Tetragonal SbAlO2S from first principles

This crystal was modelled from BiGaO2S (P4mm) by replacing Ga by Al, then replacing Bi by Sb.

Method
The geometry is from HSE06 (our DFT code, 420 eV cutoff) under symmetry constraints. Single-point runs followed with RPA@r2SCAN (VASP). Values from r2SCAN (our DFT code) follow a separate relaxation.

Computing times, on virtual CPUs of a shared AMD EPYC server
Method | k-points | One run
HSE06 (our DFT code) | 7×7×5 | 41 s on 2 CPUs
HSE06 (VASP) | 4×4×3 | not given
r2SCAN (our DFT code) | 7×7×5 | 21 s on 1 CPU
LMBJ (VASP) | 7×7×5 | not given
LAK (VASP) | 7×7×5 | not given
HISS (our DFT code) | 4×4×3 | 28 s on 1 CPU
RPA@r2SCAN (VASP) | n/a | not given
HSE06+BSE (VASP) | 11×11×7 | not given
One run is the wall time to compute the 5-atom cell from scratch, at fixed geometry with those k-points, plus any analysis of its bands, orbitals and charges, which differs between methods. Semilocal runs correct the energies, forces and stresses of HSE06 (VASP) and HISS (our DFT code) for a coarse k-mesh, and a single run's time leaves them out. The time of a method with +BSE in its name includes its semilocal bands and screening, but not the run whose gap it borrows. The RPA's time for a cell covers about twenty starts of its program, on the primitive cell and several k-meshes, which count as one run.

Spin-orbit coupling is left out of the properties listed below, though the crystal holds Sb. The formation energy's elemental references include the S8 molecule. The RPA's numerical error is about 5 meV per atom in a crystal with a clear gap and 15 in one without, or at times three times that, so it doesn't resolve smaller differences.

Structure
{"space_group": "P4mm (No. 99)", "abc_angstrom": [3.66, 3.66, 5.439], "angles": [90, 90, 90], "sites": [["O", "2c", 0, 0.5, 0.257], ["S", "1b", 0.5, 0.5, 0.7718], ["Al", "1b", 0.5, 0.5, 0.3574], ["Sb", "1a", 0, 0, 0.0054]]}

Al has 4 O at 1.91 and 1 S at 2.25 Å; Sb has 4 O at 2.29 Å.

Stability
At 0 K, HSE06 finds it unstable, with imaginary vibration at the zone centre (down to 72i cm⁻¹), though local-orbital LDA in the program CP2K finds no imaginary vibration at the zone centre.

Properties
Property | Method and value
Band gap (eV) | HSE06 gives 2.05, r2SCAN gives 1.60
Formation energy (eV/atom) | HSE06 gives −1.613, r2SCAN gives −1.734, RPA@r2SCAN gives −1.805
Volume per atom (Å³) | HSE06 gives 14.58, r2SCAN gives 14.68
Harmonic-mean electron mass (m_e) | r2SCAN gives 0.391
Harmonic-mean hole mass (m_e) | r2SCAN gives 0.48
Highest TO phonon at Γ (cm⁻¹) | HSE06 gives 603, r2SCAN gives 600

In HSE06 the gap is indirect; the valence edge is mainly Sb s, O p and S p. Excitons were added by the Bethe-Salpeter equation (HSE06+BSE, in VASP), on r2SCAN bands moved rigidly to the gap of HSE06. The equation's k-mesh and limited bands can put its refractive index 5% off, or 10% near the absorption edge. HSE06's gap is often 1 to 3 eV too narrow in a wide-gap crystal, and about 1 eV in a thin film, which puts the excitons too low by as much, and an index up to 15% too high. In HSE06+BSE, the mean refractive index at 589 nm is 3.08. The cohesive energies that follow leave out zero-point motion and spin-orbit coupling. Auxiliary-field quantum Monte Carlo (AFQMC, in our DFT code with VASP) gives a cohesive energy of 4.74 ± 0.06 eV/atom at the HSE06 geometry, while PBEsol gives 5.08, r2SCAN gives 4.67, Hartree-Fock gives 2.47 and the RPA on Hartree-Fock's orbitals gives 4.23.